Relaxed structures: Mo2Se3Te

One point defect at a time was put into Mo2Se3Te: Mo-on-Se antisite (site 1 of 3); Mo vacancy (next to 3 Se and 3 Te); F interstitial. The perfect cell has 24 atoms. Its lattice was held, and the atoms relaxed.

A neutral Mo-on-Se antisite (site 1 of 3) in Mo2Se3Te (P3m1), 24-atom cell, spin-polarized, relaxed in rev-vdW-DF2 (VASP):
{"group": "P3m1", "cell": {"a": 6.721, "c": 13.285}, "sites": [["Mo", "1a", 0, 0, 0.2579], ["Mo", "1a", 0, 0, 0.8862], ["Mo", "1c", "2/3", "1/3", 0.7495], ["Mo", "3d", 0.1622, 0.3244, 0.7488], ["Mo", "3d", 0.5004, 0.0008, 0.2559], ["Se", "1a", 0, 0, 0.6215], ["Se", "1c", "2/3", "1/3", 0.38], ["Se", "3d", 0.1673, 0.3347, 0.3803], ["Se", "3d", 0.5007, 0.0015, 0.6244], ["Se", "3d", 0.5018, 0.0037, 0.8746], ["Te", "1c", "2/3", "1/3", 0.1128], ["Te", "3d", 0.165, 0.3301, 0.1133]]}

A neutral F interstitial in Mo2Se3Te (P3m1), 24-atom cell, spin-polarized, relaxed in rev-vdW-DF2 (VASP):
25
Lattice="6.721 0 0 -3.3605 5.8206 0 0 0 13.2851" pbc="T T T"
Te 1.677 2.828 1.632
Te -0.006 5.742 1.632
Te 3.359 5.742 1.632
Te 5.036 2.83 1.906
Mo 1.677 0.891 3.549
Mo 5.038 0.822 3.59
Mo 0.056 3.835 3.591
Mo 3.298 3.835 3.59
Se 1.677 2.814 5.223
Se 5.037 2.831 5.176
Se -0.018 5.75 5.223
Se 3.373 5.75 5.223
Se 1.681 0.893 8.023
Se 5.043 0.898 8.02
Se -0.002 3.802 8.02
Se 3.366 3.802 8.02
Mo 1.682 2.837 9.659
Mo 5.043 2.834 9.672
Mo 0.005 5.743 9.659
Mo 3.359 5.742 9.66
Se 1.682 0.894 11.326
Se 5.042 0.866 11.302
Se 0.028 3.819 11.3
Se 3.338 3.817 11.302
F 5.059 2.843 13.099
